In4AlGaAs4Sb2 (C2)

This crystal was derived from In2AlAs2Sb (Imm2; itself made from InAs by substitution) by replacing 50% of the Al by Ga in an ordered pattern.

How was it computed?
The geometry is from PBEsol (GPAW, 550 eV cutoff) under symmetry constraints. Single-point runs followed with mBJ (VASP). Values from the machine-learned potential PET-MAD-S 1.6+D3(BJ) follow a separate relaxation.

Computing times, on virtual CPUs of a shared server
Method | k-points | One run
PBEsol (GPAW) | 4×4×4 | 3 min on 4 CPUs
mBJ (VASP) | 4×4×4 | not given
HSEsol (VASP) | 2×2×2 | not given
PET-MAD-S 1.6+D3(BJ) | n/a | under 1 s on 1 CPU
One run is the wall time to compute the 12-atom cell from scratch, at fixed geometry with those k-points, plus any analysis of its bands, orbitals and charges, which differs between methods.

What does the calculation predict?
Band gap (eV): PBEsol gives 0.00, mBJ gives 0.56
Formation energy (eV/atom): PBEsol gives −0.175, PET-MAD-S 1.6+D3(BJ) gives −0.313
Volume per atom (Å³): PBEsol gives 28.27, PET-MAD-S 1.6+D3(BJ) gives 28.13
Bulk modulus (GPa): PET-MAD-S 1.6+D3(BJ) gives 55

It has no band gap in PBEsol.

What is known of its stability?
At 0 K, PET-MAD-S 1.6+D3(BJ) finds no imaginary vibration in a supercell of 48 atoms.

Where are the atoms?
The crystal is monoclinic (C2). Its primitive cell in fractional coordinates:
a, b, c = 6.086, 6.086, 9.65 Å; α, β, γ = 71.62°, 89.88°, 89.63°
Ga 0.75 0.6608 0.1784
Al 0.25 0.1578 0.1844
As 0.5008 0.8359 0.3264
As 0.9992 0.3377 0.3264
As 0.0004 0.6704 0.6596
As 0.4996 0.1699 0.6596
In 0.75 0.0037 0.4927
In 0.25 0.5037 0.4927
In 0.75 0.338 0.824
In 0.25 0.8377 0.8246
Sb 0.0009 0.9934 0.0156
Sb 0.4991 0.491 0.0156

Al has 2 As at 2.51 and 2 Sb at 2.65 Å; Ga has 2 As at 2.53 and 2 Sb at 2.63 Å.